Relaxed structures: TaS2

Sheets with different numbers of (0001) layers were taken from layered TaS2, stacked as in the bulk. Each sheet stands free in vacuum, and its atoms and in-plane lattice relaxed.

A sheet of TaS2 (P63/mmc), 1 layer, relaxed in r2SCAN+D3(BJ) (VASP):
3
Lattice="3.3278 0 0 -1.6639 2.8819 0 0 0 16.1375" pbc="T T F"
S 1.664 0.961 6.517
Ta 0 1.921 8.069
S 1.664 0.961 9.621

A sheet of TaS2 (P63/mmc), 1 layer, relaxed in rev-vdW-DF2 (VASP):
3
Lattice="3.3207 0 0 -1.6603 2.8758 0 0 0 16.1375" pbc="T T F"
S 1.66 0.959 6.502
Ta 0 1.917 8.069
S 1.66 0.959 9.636

A sheet of TaS2 (P63/mmc), 2 layers, relaxed in r2SCAN+D3(BJ) (VASP):
6
Lattice="3.3248 0 0 -1.6624 2.8793 0 0 0 22.2664" pbc="T T F"
S 1.662 0.96 6.499
Ta 0 1.92 8.054
S 1.662 0.96 9.603
S 0 1.92 12.664
Ta 1.662 0.96 14.212
S 0 1.92 15.767

A sheet of TaS2 (P63/mmc), 2 layers, relaxed in rev-vdW-DF2 (VASP):
6
Lattice="3.3194 0 0 -1.6597 2.8747 0 0 0 22.2664" pbc="T T F"
S 1.66 0.958 6.494
Ta 0 1.916 8.065
S 1.66 0.958 9.631
S 0 1.916 12.636
Ta 1.66 0.958 14.201
S 0 1.916 15.772

A sheet of TaS2 (P63/mmc), 3 layers, relaxed in r2SCAN+D3(BJ) (VASP):
9
Lattice="3.3236 0 0 -1.6618 2.8783 0 0 0 28.3953" pbc="T T F"
S 1.662 0.959 6.489
Ta 0 1.919 8.045
S 1.662 0.959 9.594
S 0 1.919 12.647
Ta 1.662 0.959 14.198
S 0 1.919 15.749
S 1.662 0.959 18.802
Ta 0 1.919 20.35
S 1.662 0.959 21.906

A sheet of TaS2 (P63/mmc), 3 layers, relaxed in rev-vdW-DF2 (VASP):
9
Lattice="3.3189 0 0 -1.6595 2.8743 0 0 0 28.3953" pbc="T T F"
S 1.659 0.958 6.484
Ta 0 1.916 8.055
S 1.659 0.958 9.62
S 0 1.916 12.629
Ta 1.659 0.958 14.198
S 0 1.916 15.766
S 1.659 0.958 18.775
Ta 0 1.916 20.34
S 1.659 0.958 21.912

A sheet of TaS2 (P63/mmc), 4 layers, relaxed in r2SCAN+D3(BJ) (VASP):
12
Lattice="3.323 0 0 -1.6615 2.8778 0 0 0 34.5242" pbc="T T F"
S 1.661 0.959 6.482
Ta 0 1.919 8.038
S 1.661 0.959 9.587
S 0 1.919 12.638
Ta 1.661 0.959 14.189
S 0 1.919 15.74
S 1.661 0.959 18.784
Ta 0 1.919 20.335
S 1.661 0.959 21.886
S 0 1.919 24.937
Ta 1.661 0.959 26.486
S 0 1.919 28.042

A sheet of TaS2 (P63/mmc), 4 layers, relaxed in rev-vdW-DF2 (VASP):
12
Lattice="3.3187 0 0 -1.6594 2.8741 0 0 0 34.5242" pbc="T T F"
S 1.659 0.958 6.48
Ta 0 1.916 8.052
S 1.659 0.958 9.617
S 0 1.916 12.623
Ta 1.659 0.958 14.192
S 0 1.916 15.761
S 1.659 0.958 18.764
Ta 0 1.916 20.332
S 1.659 0.958 21.901
S 0 1.916 24.907
Ta 1.659 0.958 26.473
S 0 1.916 28.044
